Relaxed structures: BiSbSeTe2

Biaxial strain was applied to BiSbSeTe2 in the (010) plane. Positive strain is tensile. Indices refer to the conventional cell of the ordered crystal (P21/m). The atoms and the rest of the lattice relaxed, so that the only stress is the imposed one.

BiSbSeTe2 (P21/m), +0.8% biaxial strain in the (010) plane, relaxed in PBE+D3(BJ):
{"group": "P2_1/m", "cell": {"a": 7.446, "b": 4.242, "c": 10.225, "beta": 104.1}, "sites": [["Bi", "2e", 0.3594, 0.75, 0.7987], ["Sb", "2e", 0.1658, 0.75, 0.2106], ["Se", "2e", 0.4773, 0.25, 0.6411], ["Te", "2e", 0.0542, 0.25, 0.3783], ["Te", "2e", 0.2442, 0.25, 0.9957]]}

BiSbSeTe2 (P21/m), +1.6% biaxial strain in the (010) plane, relaxed in PBE+D3(BJ):
{"group": "P2_1/m", "cell": {"a": 7.505, "b": 4.225, "c": 10.306, "beta": 104.1}, "sites": [["Bi", "2e", 0.3619, 0.75, 0.8006], ["Sb", "2e", 0.1649, 0.75, 0.2104], ["Se", "2e", 0.4806, 0.25, 0.6437], ["Te", "2e", 0.0516, 0.25, 0.3763], ["Te", "2e", 0.2449, 0.25, 0.9959]]}

BiSbSeTe2 (P21/m), +2.4% biaxial strain in the (010) plane, relaxed in PBE+D3(BJ):
{"group": "P2_1/m", "cell": {"a": 7.564, "b": 4.208, "c": 10.388, "beta": 104.1}, "sites": [["Bi", "2e", 0.3646, 0.75, 0.8026], ["Sb", "2e", 0.1637, 0.75, 0.2102], ["Se", "2e", 0.4841, 0.25, 0.6465], ["Te", "2e", 0.0489, 0.25, 0.3741], ["Te", "2e", 0.2456, 0.25, 0.996]]}

BiSbSeTe2 (P21/m), +2.4% biaxial strain in the (010) plane, other dimensions held, relaxed in PBE+D3(BJ):
{"group": "P2_1/m", "cell": {"a": 7.564, "b": 4.261, "c": 10.388, "beta": 104.1}, "sites": [["Bi", "2e", 0.3636, 0.75, 0.8039], ["Sb", "2e", 0.1654, 0.75, 0.2105], ["Se", "2e", 0.4822, 0.25, 0.6483], ["Te", "2e", 0.0505, 0.25, 0.373], ["Te", "2e", 0.2458, 0.25, 0.9962]]}
